Orthorhombic Ga5AlP4Bi2 from first principles

Ga5AlP4Bi2 was modelled from Ga5AlP4Sb2 (Pmm2; itself made from GaP by substitution) by replacing Sb by Bi.

r2SCAN: meta-GGA DFT, gave the structure
HSE06: hybrid DFT, at the r2SCAN geometry

Computing times, on virtual CPUs of a shared AMD EPYC server
Method | k-points | One run
r2SCAN | 7×3×5 | 2 min on 1 CPU
r2SCAN+SOC | 7×3×5 | 2.4 min on 2 CPUs
HSE06 | 4×2×3 | 83 s on 2 CPUs
One run is the wall time to compute the 12-atom cell from scratch, at fixed geometry with those k-points, plus any analysis of its bands, orbitals and charges, which differs between methods.

Spin-orbit coupling is left out of the properties listed below, though the crystal holds Bi. The formation energy's elemental references include orthorhombic P. For the thermal conductivity, force constants were fitted to randomly displaced supercells, with k-meshes of their own, for the phonons' Boltzmann equation with three-phonon, four-phonon and isotope scattering. The crystal is perfect, ordered and at its 0 K volume, and conduction and scattering by electrons are left out. With r2SCAN or PBEsol, half of about 90 measured crystals came within a fifth and nine in ten within a factor of 2, not counting the softest and most anharmonic, for which no value is given. Where a gap was too narrow for Born charges, long-range dipole forces are left out, which in tests changed a value by up to about 10%. A random alloy can conduct several times less than an ordered one, and tens of times less if its masses differ widely. A learned potential lacks long-range dipole forces, and is typically 10 to 25% from DFT.

Property | r2SCAN | HSE06
Band gap (eV) | 0.04 | 0.34
Formation energy (eV/atom) | −0.293 | n/a
Volume per atom (Å³) | 23.67 | n/a
Mean lattice thermal conductivity at 300 K (W/(m K)) | 11.4 | n/a

The r2SCAN gap is so narrow that the bands may be crossed or inverted. The machine-learned potential PET-OMat-S disagrees on the mean lattice thermal conductivity at 300 K, giving 6.2 W/(m K). PBEsol in a DFT program disagrees on the mean lattice thermal conductivity at 300 K, giving 8.1 W/(m K).

At 0 K, r2SCAN finds no imaginary vibration at the zone centre, though the machine-learned potential PET-OMat-S finds a vibration that is very soft or unstable.

data_Ga5AlP4Bi2
_symmetry_space_group_name_H-M 'Pmm2'
_symmetry_Int_Tables_number 25
_cell_length_a 4.05
_cell_length_b 12.188
_cell_length_c 5.754
_cell_angle_alpha 90
_cell_angle_beta 90
_cell_angle_gamma 90
loop_
_atom_site_label
_atom_site_fract_x
_atom_site_fract_y
_atom_site_fract_z
Al1 0 0.5 0.0189
P1 0 0 0.7457
P2 0 0.3451 0.7535
P3 0.5 0.5 0.2528
Ga1 0 0.1711 0.9553
Ga2 0.5 0 0.5235
Ga3 0.5 0.3532 0.5212
Bi1 0.5 0.1752 0.2496